Relaxed structures: AlB3N2P2

One point defect at a time was put into AlB3N2P2: B vacancy (site 1 of 3); P vacancy (3-fold site). The perfect cell has 32 atoms. Its lattice was held, and the atoms relaxed.

A neutral B vacancy (site 1 of 3) in AlB3N2P2 (Cm), 32-atom cell, spin-polarized, relaxed in PBE+D3(BJ) (Quantum ESPRESSO):
31
Lattice="-5.0487 1.5245 -5.0814 6.2132 4.5735 -0.0186 1.1645 -6.098 -5.1" pbc="T T T"
B -1.121 -3.025 -8.424
Al 1.437 -1.543 -7.499
P -1.287 -4.56 -7.331
P -1.098 -1.506 -7.309
Al 1.287 1.492 -7.326
N 1.771 -3.129 -6.603
N 1.806 -0.045 -6.525
N 1.796 3.006 -6.494
B 1.237 -3.09 -5.321
B 4.774 -2.995 -5.306
B -1.455 -1.506 -5.27
B 4.703 0.024 -5.288
B 1.262 0.014 -5.249
B -1.414 1.532 -5.24
B 1.213 3.136 -5.238
P 0.574 4.915 -4.82
N 4.192 -1.495 -4.733
N -1.946 0.011 -4.709
N 4.212 1.552 -4.733
N -1.892 3.093 -4.692
P 0.493 -1.545 -4.496
P 6.577 0.013 -4.503
P 0.507 1.545 -4.378
B 3.837 1.54 -3.351
B 3.874 -1.511 -3.345
B -2.364 0.008 -3.344
Al 0.013 -1.612 -2.258
P 3.693 3.056 -2.263
P 3.84 0.012 -2.217
Al 0.001 1.304 -2.021
N 0.205 -0.264 -1.006

A neutral P vacancy (3-fold site) in AlB3N2P2 (Cm), 32-atom cell, spin-polarized, relaxed in PBE+D3(BJ) (Quantum ESPRESSO):
31
Lattice="-5.0487 1.5245 -5.0814 6.2132 4.5735 -0.0186 1.1645 -6.098 -5.1" pbc="T T T"
B -0.964 -3.345 -8.481
B -1.279 -0.131 -8.228
Al 1.185 -1.566 -7.385
P -1.333 -1.866 -7.313
Al 1.172 1.52 -7.298
N 1.691 3.088 -6.593
N 1.613 -3.079 -6.487
N 1.655 -0.039 -6.534
B -1.9 1.84 -5.466
B -1.275 -2.25 -5.403
B 4.748 -3.009 -5.273
B 1.066 -3.035 -5.222
B 1.246 -0.009 -5.213
B 1.389 3.042 -5.243
B 4.799 -0.216 -4.771
N -1.952 3.162 -4.791
N -2.114 0.66 -4.68
N 4.303 1.183 -4.728
N 4.224 -1.605 -4.518
P 0.247 -1.464 -4.479
P 0.486 4.525 -4.5
P 0.518 -4.655 -4.437
P 1.557 1.524 -4.108
B 3.432 1.544 -3.475
B -2.16 0.855 -3.318
Al 0.038 1.551 -2.399
P 3.716 3.378 -2.277
Al -0.153 -1.49 -2.242
P 3.761 0.063 -2.2
N 0.514 0.034 -1.499
B 0.09 -0.045 -0.185
